Trigonal Na2SnAs2 from first principles

Na2SnAs2 was modelled from Na2ThAs2 (P-3m1) by replacing Th by Sn.

Method
The geometry is from r2SCAN (our DFT code, 500 eV cutoff) under symmetry constraints. Values from PBEsol (VASP), PBEsol+SOC (our DFT code) and the machine-learned potential PET-OMat-S follow a separate relaxation.

Computing times, on virtual CPUs of a shared AMD EPYC server
Method | k-points | One run
r2SCAN (our DFT code) | 10×10×5 | 36 s on 1 CPU
r2SCAN (VASP) | 10×10×5 | not given
PBEsol (VASP) | 10×10×5 | not given
PBEsol+SOC (our DFT code) | 10×10×5 | 44 s on 1 CPU
TPSS (VASP) | 10×10×5 | not given
M06-SX (VASP) | 6×6×3 | not given
HSE06 (our DFT code) | 6×6×3 | 30 s on 2 CPUs
PET-OMat-S | n/a | under 1 s on 1 CPU
One run is the wall time to compute the 5-atom cell from scratch, at fixed geometry with those k-points, plus any analysis of its bands, orbitals and charges, which differs between methods.

The density of states is a broadened average over interpolated bands, and can be 20% or more from the value at the Fermi level itself.

Properties
Property | r2SCAN | PBEsol | PBEsol+SOC | PET-OMat-S
Formation energy (eV/atom) | −0.225 | −0.128 | −0.128 | −0.138
Volume per atom (Å³) | 24.07 | 24.08 | 24.07 | 25.21
Bulk modulus (GPa) | n/a | n/a | n/a | 29
Density of states at E_F (states/eV per atom) | 0.22 | 0.39 | 0.38 | n/a
Highest phonon at Γ (cm⁻¹) | n/a | 192 | n/a | 183

It has no band gap in r2SCAN, and the states at the Fermi level are mainly As p.

Stability
At 0 K, PBEsol finds no imaginary vibration at the zone centre.

Structure
data_Na2SnAs2
_symmetry_space_group_name_H-M 'P-3m1'
_symmetry_Int_Tables_number 164
_cell_length_a 4.258
_cell_length_b 4.258
_cell_length_c 7.665
_cell_angle_alpha 90
_cell_angle_beta 90
_cell_angle_gamma 120
loop_
_atom_site_label
_atom_site_fract_x
_atom_site_fract_y
_atom_site_fract_z
Na1 0.3333 0.6667 0.3716
As1 0.6667 0.3333 0.1931
Sn1 0 0 0